Relaxed structures: Na3InCl6

In Na3InCl6, a fraction x of the Cl atoms was replaced by I. Every composition used one cell of 10 atoms with 6 of these sites, and the atoms and the lattice relaxed.

Na3InCl6 (R-3), relaxed in PBEsol:
{"group": "R-3", "cell": {"a": 7.025, "c": 17.69}, "sites": [["Cl", "18f", 0.0265, 0.7247, 0.5845], ["In", "3b", 0, 0, 0.5], ["Na", "3a", 0, 0, 0], ["Na", "6c", 0, 0, 0.2959]]}

Na3InCl6 (R-3), relaxed in r2SCAN+D3(BJ)-ATM:
{"group": "R-3", "cell": {"a": 6.944, "c": 17.793}, "sites": [["Cl", "18f", 0.0261, 0.3061, 0.5837], ["In", "3b", 0, 0, 0.5], ["Na", "3a", 0, 0, 0], ["Na", "6c", 0, 0, 0.2983]]}

Na3InI2Cl4 (P-1), relaxed in PBEsol:
{"group": "P-1", "cell": {"a": 7.15, "b": 7.186, "c": 7.339, "alpha": 118.27, "beta": 114.96, "gamma": 90.45}, "sites": [["Cl", "2i", 0.2943, 0.7619, 0.1664], ["Cl", "2i", 0.3677, 0.2213, 0.0707], ["I", "2i", 0.1427, 0.2796, 0.5382], ["In", "1e", 0.5, 0.5, 0], ["Na", "1a", 0, 0, 0], ["Na", "2i", 0.3504, 0.8861, 0.6158]]}

Na3InI2Cl4 (P-1), relaxed in r2SCAN+D3(BJ)-ATM:
{"group": "P-1", "cell": {"a": 7.056, "b": 7.243, "c": 7.292, "alpha": 117.91, "beta": 115.05, "gamma": 90.52}, "sites": [["Cl", "2i", 0.2865, 0.7566, 0.1619], ["Cl", "2i", 0.3699, 0.2239, 0.0753], ["I", "2i", 0.1398, 0.2773, 0.5338], ["In", "1e", 0.5, 0.5, 0], ["Na", "1a", 0, 0, 0], ["Na", "2i", 0.3524, 0.8925, 0.6179]]}

Na3InI3Cl3 (P1), relaxed in PBEsol:
10
Lattice="3.6813 2.5644 6.0639 -4.0248 2.2391 6.3716 -0.4489 -4.1145 5.9842" pbc="T T T"
Na -0.522 0.757 4.888
Cl -1.537 1.668 7.342
I 2.146 0.465 7.876
I -1.128 -2.048 7.967
In -0.35 0.411 9.256
Cl 0.352 2.712 10.236
I -2.668 0.458 10.929
Cl 0.69 -1.011 11.132
Na -0.331 4.618 12.131
Na -0.562 -0.126 13.566

Na3InI3Cl3 (P1), relaxed in r2SCAN+D3(BJ)-ATM:
10
Lattice="3.7004 2.5806 6.1232 -3.9576 2.2153 6.3966 -0.4393 -4.1079 6.0219" pbc="T T T"
Na -0.502 0.78 4.928
Cl -1.482 1.673 7.397
I 2.187 0.451 7.901
I -1.094 -2.058 8.031
In -0.299 0.415 9.32
Cl 0.404 2.707 10.333
I -2.641 0.452 10.972
Cl 0.748 -1.006 11.191
Na -0.235 4.617 12.239
Na -0.478 -0.138 13.644

Na3InI5Cl (P1), relaxed in PBEsol:
10
Lattice="3.8181 2.481 6.5659 -4.0133 2.3443 6.7274 -0.2165 -4.3791 6.4948" pbc="T T T"
Na 0.036 0.479 5.756
I -1.51 2.013 8.149
I 2.215 0.301 8.298
I -1.125 -2.202 8.552
In -0.192 0.152 9.906
I -2.605 0.129 11.596
I 0.813 2.324 11.586
Cl 0.918 -1.435 11.683
Na 3.367 -1.868 12.804
Na -0.169 0.216 13.778

Na3InI5Cl (P1), relaxed in r2SCAN+D3(BJ)-ATM:
10
Lattice="3.7919 2.4493 6.6884 -3.9626 2.3147 6.8394 -0.2024 -4.348 6.6182" pbc="T T T"
Na 0.047 0.444 5.988
I -1.469 2.047 8.353
I 2.246 0.251 8.47
I -1.152 -2.169 8.66
In -0.169 0.132 10.091
I -2.6 0.114 11.772
I 0.856 2.319 11.766
Cl 0.94 -1.484 11.855
Na 3.364 -1.882 13.087
Na -0.151 0.201 13.922

Na3InI6 (R-3), relaxed in PBEsol:
{"group": "R-3", "cell": {"a": 7.928, "c": 20.504}, "sites": [["I", "18f", 0.0216, 0.3786, 0.249], ["In", "3b", 0, 0, 0.5], ["Na", "3a", 0, 0, 0], ["Na", "6c", 0, 0, 0.3086]]}

Na3InI6 (R-3), relaxed in r2SCAN+D3(BJ)-ATM:
{"group": "R-3", "cell": {"a": 7.819, "c": 20.897}, "sites": [["I", "18f", 0.017, 0.6481, 0.2473], ["In", "3b", 0, 0, 0.5], ["Na", "3a", 0, 0, 0], ["Na", "6c", 0, 0, 0.3138]]}
